Computed properties of Sc3Pd2Ni (P4/mmm)

The starting structure is a calculated one from the Alexandria database (agm002238603).

r2SCAN: meta-GGA DFT (our DFT code), gave the structure
HSE06: hybrid DFT (our DFT code), relaxed for itself

Computing times, on virtual CPUs of a shared AMD EPYC server
Method | k-points | One run
r2SCAN (our DFT code) | 11×11×4 | 41 s on 1 CPU
mBEEF (VASP) | 11×11×4 | not given
r2SCAN+rVV10 (our DFT code) | 11×11×4 | 21 s on 1 CPU
HSE06 (our DFT code) | 9×9×3 | 37 s on 4 CPUs
PBEsol+DMFT (w2dynamics) | 12×12×4 | not given
One run is the wall time to compute the 6-atom cell from scratch, at fixed geometry with those k-points, plus any analysis of its bands, orbitals and charges, which differs between methods. DMFT's k-points and times are for primitive cells, which can have fewer atoms, and one run covers its bands and all the iterations of its loop.

The properties listed below are for a state with no moment on Ni. The plasma energy is the unscreened one, from the bands' slopes on the Fermi surface, which was sampled on a fine grid of its own, and not on the k-mesh. It is not the plasmon's energy, which is shifted by transitions between bands. Among metals that have been measured, Drude fits to optical data mostly come within 10% of such values for simple and noble metals. They are up to about 40% lower for transition metals and their compounds, and lower still for strongly correlated ones. The mean over directions is a root mean square. The resistivity is only the part that phonons cause in a perfect, ordered crystal, by the Boltzmann equation with harmonic phonons and no thermal expansion. In tests, half of 74 compounds measured 1.1 to 2 times r2SCAN's value, or 1.2 to 2.1 times PBEsol's, in part from their defects. A quarter measured more, carbides often several times as much, and a few about a third less than was computed. The mean over directions is the inverse of the mean conductivity, and is near a polycrystal's value. HSE06 tends to make a metal's bands too wide and its moments too large, so a GGA is often nearer to measurement.

Property | Method and value
Formation energy (eV/atom) | r2SCAN gives −0.780, HSE06 gives −0.870
Volume per atom (Å³) | r2SCAN gives 17.11, HSE06 gives 17.25
Resistivity from phonons at 300 K (mean over directions), in μΩ cm | r2SCAN gives 11.1
Drude plasma energy (mean over directions), in eV | r2SCAN gives 6.20

It has no band gap in r2SCAN. It has none in HSE06 either. Dynamical mean-field theory (PBEsol+DMFT in w2dynamics; U = 8.5 eV and J = 0.93 eV on Ni d; U = 5.1 eV and J = 0.7 eV on Pd d) describes the paramagnet at 600 K. Such results depend on U and J. The paramagnet is a Fermi liquid. It has a mass enhancement of 1.1 and no large unscreened d moment.

At 0 K, r2SCAN finds no imaginary vibration in a supercell of 192 atoms.

Tetragonal, P4/mmm (No. 123), with a = 3.231 Å, c = 9.836 Å
Sc 1a (0, 0, 0), 2g (0, 0, 0.343)
Ni 1d (1/2, 1/2, 1/2)
Pd 2h (1/2, 1/2, 0.170)